Relaxed structures: In4NPAs2

In In4NPAs2, one In atom in 16 (site 1 of 4) was replaced by Zn or Cd. All runs used one cell of 32 atoms, in which the atoms and the lattice relaxed.

In4NPAs2 (Pm), relaxed in vdW-DF2 (VASP):
{"group": "Pm", "cell": {"a": 6.955, "b": 4.224, "c": 7.379, "beta": 90.28}, "sites": [["As", "1b", 0.3794, 0.5, 0.8222], ["As", "1b", 0.8701, 0.5, 0.1631], ["In", "1a", 0.5528, 0, 0.6624], ["In", "1a", 0.9898, 0, 0.371], ["In", "1b", 0.4791, 0.5, 0.1745], ["In", "1b", 0.9802, 0.5, 0.7946], ["N", "1a", 0.8788, 0, 0.6613], ["P", "1a", 0.3697, 0, 0.3509]]}

Zn substituting for In (site 1 of 4) in In4NPAs2 (Pm), 1 in 16, relaxed in r2SCAN (our DFT code):
32
Lattice="-6.6429 0 7.0572 6.6969 0 7.1083 -6.6699 8.0008 -0.0255" pbc="T T T"
As -4.184 5.997 1.236
N -0.847 0 2.38
In -2.984 3.966 2.353
P -4.125 0 4.42
In -0.083 0 4.429
In -6.732 4.007 4.413
In -0.062 3.994 4.439
P 2.462 0 4.598
P -4.192 4.014 4.58
In -3.464 1.96 5.832
In -10.134 6.041 5.806
In 3.214 1.987 5.94
As -7.523 6 5.925
In -3.456 6.014 5.914
As -0.842 6.014 5.925
As -0.853 2.001 5.951
As -4.157 2.004 8.319
As 2.594 1.839 8.441
As -4.075 6.162 8.416
In -6.825 1.965 8.51
In -0.065 2.007 8.534
In -6.735 5.994 8.509
In -0.155 6.036 8.536
N -0.759 0 9.448
N -7.44 3.994 9.424
In -2.957 4.035 9.436
N -0.77 4.007 9.45
In -2.928 0 9.463
Zn 3.853 0 9.541
In 0.032 0 11.504
P -4.165 3.986 11.663
As -0.815 1.987 13.008

Zn substituting for In (site 1 of 4) in In4NPAs2 (Pm), 1 in 16, relaxed in PBEsol (our DFT code):
32
Lattice="-6.6157 0 7.022 6.6757 0 7.0787 -6.6457 7.9592 -0.0283" pbc="T T T"
As -4.17 5.966 1.23
In -2.968 3.942 2.335
N -0.834 0 2.367
P -4.11 0 4.377
In -0.075 0 4.41
In -6.707 3.987 4.389
In -0.061 3.972 4.417
P 2.457 0 4.575
P -4.177 3.996 4.551
In -3.458 1.946 5.798
In -10.104 6.013 5.77
As -0.853 1.99 5.928
In 3.196 1.978 5.92
As -7.498 5.969 5.9
In -3.45 5.981 5.892
As -0.84 5.983 5.902
As -4.14 1.993 8.28
As 2.589 1.812 8.417
As -4.057 6.148 8.389
In -6.793 1.959 8.471
In -0.062 1.997 8.5
In -6.707 5.963 8.471
In -0.148 6.001 8.499
In -2.908 0 9.417
N -0.748 0 9.4
N -7.406 3.973 9.374
In -2.938 4.017 9.385
N -0.76 3.986 9.402
Zn 3.866 0 9.502
In 0.035 0 11.449
P -4.147 3.963 11.601
As -0.81 1.976 12.953

Zn substituting for In (site 1 of 4) in In4NPAs2 (Pm), 1 in 16, relaxed in vdW-DF2 (VASP):
32
Lattice="-6.9193 0 7.3383 6.9708 0 7.3868 -6.945 8.3261 -0.0243" pbc="T T T"
As -4.339 6.243 1.28
N -0.894 0 2.498
In -3.112 4.122 2.454
P -4.307 0 4.614
In -0.068 0 4.607
In -7.005 4.171 4.59
In -0.06 4.155 4.615
P 2.571 0 4.781
P -4.37 4.178 4.761
In -3.616 2.046 6.047
In -10.561 6.28 6.023
As -7.847 6.245 6.147
In -3.607 6.255 6.13
As -0.902 2.081 6.172
In 3.338 2.071 6.154
As -0.889 6.257 6.152
As -4.314 2.083 8.642
As -4.238 6.416 8.736
As 2.707 1.91 8.76
In -7.094 2.046 8.848
In -7.01 6.236 8.843
In -0.065 2.091 8.867
In -0.149 6.28 8.872
In -3.051 0 9.847
N -0.804 0 9.841
N -7.764 4.152 9.819
In -3.086 4.204 9.816
N -0.819 4.175 9.844
Zn 4.018 0 9.956
In 0.028 0 11.958
P -4.344 4.149 12.123
As -0.863 2.069 13.514

Zn substituting for In (site 1 of 4) in In4NPAs2 (Pm), 1 in 16, relaxed in HSE06 (our DFT code):
32
Lattice="-6.6357 0 7.0768 6.6908 0 7.1291 -6.6633 7.9646 -0.0262" pbc="T T T"
As -4.174 5.966 1.229
N -0.82 0 2.398
In -2.978 3.942 2.36
P -4.13 0 4.433
In -0.073 0 4.443
In -6.727 3.988 4.425
In -0.063 3.976 4.451
P 2.467 0 4.601
P -4.19 3.994 4.579
In -3.465 1.951 5.843
In -10.128 6.013 5.817
In 3.206 1.982 5.948
In -3.457 5.983 5.922
As -0.855 1.99 5.976
As -7.518 5.974 5.95
As -0.844 5.985 5.956
As -4.146 1.998 8.332
As 2.582 1.831 8.444
As -4.081 6.133 8.418
In -6.807 1.957 8.542
In -6.734 5.967 8.538
In -0.071 1.998 8.564
In -0.144 6.008 8.568
In -2.925 0 9.489
N -0.761 0 9.487
N -7.434 3.974 9.462
In -2.951 4.023 9.463
N -0.77 3.991 9.488
Zn 3.865 0 9.573
In 0.026 0 11.537
P -4.162 3.971 11.682
As -0.816 1.979 13.059

Cd substituting for In (site 1 of 4) in In4NPAs2 (Pm), 1 in 16, relaxed in r2SCAN (our DFT code):
32
Lattice="-6.7068 0 7.0744 6.7612 0 7.1254 -6.734 8.0275 -0.0255" pbc="T T T"
As -4.179 5.996 1.251
N -0.663 0 2.376
In -2.994 3.957 2.372
In -0.005 0 4.449
In -6.798 4.02 4.43
P -4.27 0 4.543
In -0.064 4.007 4.455
P 2.535 0 4.634
P -4.245 4.008 4.576
In -10.226 6.052 5.828
In -3.492 1.976 5.853
As -0.873 1.994 5.939
In 3.253 2.028 5.931
As -7.607 6.034 5.913
In -3.481 5.999 5.906
As -0.864 6.013 5.96
As 2.523 1.945 8.396
As -4.152 2.031 8.351
As -4.211 6.082 8.371
In -6.818 1.982 8.529
In -0.126 2.021 8.544
In -6.86 6.006 8.518
In -0.084 6.046 8.554
In -2.966 0 9.488
N -0.788 0 9.48
Cd 3.88 0 9.546
N -7.516 3.991 9.454
N -0.782 4.037 9.48
In -2.967 4.071 9.472
In -0.04 0 11.558
P -4.218 4.02 11.676
As -0.837 2.014 13.06

Cd substituting for In (site 1 of 4) in In4NPAs2 (Pm), 1 in 16, relaxed in PBEsol (our DFT code):
32
Lattice="-6.6767 0 7.0404 6.7371 0 7.0971 -6.7069 7.9846 -0.0284" pbc="T T T"
As -4.162 5.962 1.244
N -0.655 0 2.365
In -2.978 3.929 2.354
In 0.004 0 4.431
In -6.771 4.001 4.406
In -0.064 3.984 4.435
P -4.252 0 4.496
P -4.229 3.987 4.546
P 2.531 0 4.613
In -3.485 1.961 5.821
In -10.192 6.023 5.792
As -0.872 1.98 5.918
In 3.236 2.021 5.912
As -7.578 6.004 5.889
In -3.471 5.963 5.884
As -0.86 5.981 5.938
As -4.132 2.023 8.313
As -4.189 6.072 8.345
As 2.518 1.913 8.373
In -6.784 1.976 8.491
In -0.125 2.011 8.511
In -6.831 5.974 8.483
In -0.077 6.009 8.519
In -2.947 0 9.443
N -0.779 0 9.434
N -7.478 3.969 9.407
N -0.771 4.016 9.435
In -2.948 4.056 9.423
Cd 3.892 0 9.511
In -0.039 0 11.505
P -4.199 3.997 11.615
As -0.83 2.004 13.007

Cd substituting for In (site 1 of 4) in In4NPAs2 (Pm), 1 in 16, relaxed in vdW-DF2 (VASP):
32
Lattice="-6.9831 0 7.3682 7.032 0 7.4141 -7.0076 8.3484 -0.0229" pbc="T T T"
As -4.336 6.239 1.298
N -0.702 0 2.495
In -3.122 4.114 2.478
In 0.007 0 4.631
In -7.073 4.182 4.615
In -0.065 4.166 4.638
P -4.45 0 4.745
P 2.639 0 4.821
P -4.421 4.166 4.764
In -3.648 2.057 6.084
In -3.634 6.237 6.13
In -10.656 6.291 6.061
As -7.929 6.277 6.149
As -0.922 2.071 6.172
In 3.374 2.112 6.153
As -0.912 6.255 6.197
As 2.637 2.017 8.724
As -4.312 2.11 8.689
As -4.37 6.332 8.702
In -7.091 2.057 8.882
In -0.125 2.107 8.892
In -7.133 6.242 8.869
In -0.083 6.292 8.905
In -3.089 0 9.89
N -0.834 0 9.891
N -7.838 4.146 9.867
In -3.098 4.235 9.87
N -0.831 4.202 9.89
Cd 4.034 0 9.963
In -0.042 0 12.032
P -4.396 4.183 12.156
As -0.887 2.094 13.588

Cd substituting for In (site 1 of 4) in In4NPAs2 (Pm), 1 in 16, relaxed in HSE06 (our DFT code):
32
Lattice="-6.6978 0 7.0933 6.7522 0 7.1445 -6.725 7.9893 -0.0256" pbc="T T T"
As -4.172 5.964 1.245
N -0.66 0 2.394
In -2.987 3.933 2.382
In -6.79 4.001 4.442
P -4.264 0 4.55
In -0.004 0 4.461
In -0.065 3.988 4.468
P 2.533 0 4.632
P -4.24 3.986 4.577
In -10.215 6.023 5.841
In -3.49 1.966 5.867
In 3.247 2.02 5.935
As -7.597 6.006 5.94
In -3.478 5.97 5.91
As -0.872 1.983 5.966
As -0.863 5.985 5.987
As 2.518 1.936 8.398
As -4.144 2.025 8.364
As -4.207 6.053 8.372
In -6.853 5.978 8.548
In -6.807 1.97 8.559
In -0.128 2.012 8.573
In -0.082 6.019 8.584
In -2.959 0 9.513
N -0.788 0 9.517
N -7.506 3.972 9.491
N -0.781 4.018 9.517
In -2.96 4.056 9.501
Cd 3.875 0 9.574
In -0.039 0 11.59
P -4.213 4.004 11.696
As -0.836 2.005 13.106
